Computed properties of Y4In4AlGaN10 (Pm)

Y4In4AlGaN10 was built from Sc2In2AlN5 (R3m; itself made from ScN by substitution) by replacing 50% of the Al by Ga in an ordered pattern, then replacing Sc by Y.

How was it computed?
PBEsol: plane-wave DFT, gave the structure
HSEsol: hybrid DFT, at the PBEsol geometry

Computing times, on virtual CPUs of a shared Intel Xeon (Granite Rapids) server
Method | k-points | One run
PBEsol | 7×4×2 | 2.1 min on 2 CPUs
r2SCAN | 7×4×2 | 2.8 min on 1 CPU
HSEsol | 4×2×1 | 4.5 min on 1 CPU
One run is the wall time to compute the 20-atom cell from scratch, at fixed geometry with those k-points, plus any analysis of its bands, orbitals and charges, which differs between methods.

A machine-learned potential finds that this structure, once disturbed, distorts and gains at least 11 meV per atom. The HSEsol k-mesh misses a band edge, which was reached by a step of 0.27 eV along the PBEsol bands.

What does the calculation predict?
Property | PBEsol | HSEsol
Band gap (eV) | 1.42 | 2.49
Formation energy (eV/atom) | −0.735 | n/a
Volume per atom (Å³) | 12.52 | n/a
Harmonic-mean electron mass (m_e) | 0.188 | n/a

In PBEsol the gap is indirect; the valence edge is mainly N p.

What is known of its stability?
At 0 K, the machine-learned potential PET-MAD-S 1.6 finds a vibration that is very soft or unstable.

Where are the atoms?
The crystal is monoclinic (Pm). Its primitive cell in fractional coordinates:
a, b, c = 3.319, 5.755, 13.247 Å; α, β, γ = 98.32°, 90°, 90°
N 0 0.6993 0.0955
N 0.5 0.1975 0.0948
N 0 0.0994 0.2994
N 0.5 0.5996 0.2996
N 0.5 0.003 0.5086
N 0 0.5018 0.5068
N 0 0.9026 0.7153
N 0.5 0.4171 0.7144
N 0 0.3018 0.8854
N 0.5 0.789 0.8861
Ga 0.5 0.0955 0.8001
Al 0 0.5964 0.7978
Y 0 0.996 0.9891
Y 0.5 0.4969 0.9913
Y 0 0.8005 0.4025
Y 0.5 0.3005 0.4027
In 0.5 0.899 0.1963
In 0 0.3984 0.1966
In 0 0.2034 0.6099
In 0.5 0.7025 0.6078